Relaxed structures: Mg

Hydrostatic pressure was applied to Mg. The atoms and the lattice relaxed at each pressure.

Mg (P63/mmc), relaxed in PBE (Quantum ESPRESSO):
{"group": "P6_3/mmc", "cell": {"a": 3.202, "c": 5.168}, "sites": [["Mg", "2c", "1/3", "2/3", 0.25]]}

Mg (P63/mmc), relaxed in RPBE (VASP):
{"group": "P6_3/mmc", "cell": {"a": 3.233, "c": 5.214}, "sites": [["Mg", "2c", "1/3", "2/3", 0.25]]}

Mg (P63/mmc), at 0.5 GPa, relaxed in PBE (Quantum ESPRESSO):
{"group": "P6_3/mmc", "cell": {"a": 3.187, "c": 5.146}, "sites": [["Mg", "2c", "1/3", "2/3", 0.25]]}

Mg (P63/mmc), at 0.5 GPa, relaxed in RPBE (VASP):
{"group": "P6_3/mmc", "cell": {"a": 3.218, "c": 5.189}, "sites": [["Mg", "2c", "1/3", "2/3", 0.25]]}

Mg (P63/mmc), at 0.5 GPa, relaxed in r2SCAN (VASP):
{"group": "P6_3/mmc", "cell": {"a": 3.161, "c": 5.121}, "sites": [["Mg", "2c", "1/3", "2/3", 0.25]]}

Mg (P63/mmc), at 1 GPa, relaxed in PBE (Quantum ESPRESSO):
{"group": "P6_3/mmc", "cell": {"a": 3.173, "c": 5.126}, "sites": [["Mg", "2c", "1/3", "2/3", 0.25]]}

Mg (P63/mmc), at 1 GPa, relaxed in RPBE (VASP):
{"group": "P6_3/mmc", "cell": {"a": 3.203, "c": 5.167}, "sites": [["Mg", "2c", "1/3", "2/3", 0.25]]}

Mg (P63/mmc), at 1 GPa, relaxed in r2SCAN (VASP):
{"group": "P6_3/mmc", "cell": {"a": 3.148, "c": 5.102}, "sites": [["Mg", "2c", "1/3", "2/3", 0.25]]}

Mg (P63/mmc), at 1.5 GPa, relaxed in PBE (Quantum ESPRESSO):
{"group": "P6_3/mmc", "cell": {"a": 3.16, "c": 5.106}, "sites": [["Mg", "2c", "1/3", "2/3", 0.25]]}

Mg (P63/mmc), at 1.5 GPa, relaxed in RPBE (VASP):
{"group": "P6_3/mmc", "cell": {"a": 3.189, "c": 5.147}, "sites": [["Mg", "2c", "1/3", "2/3", 0.25]]}
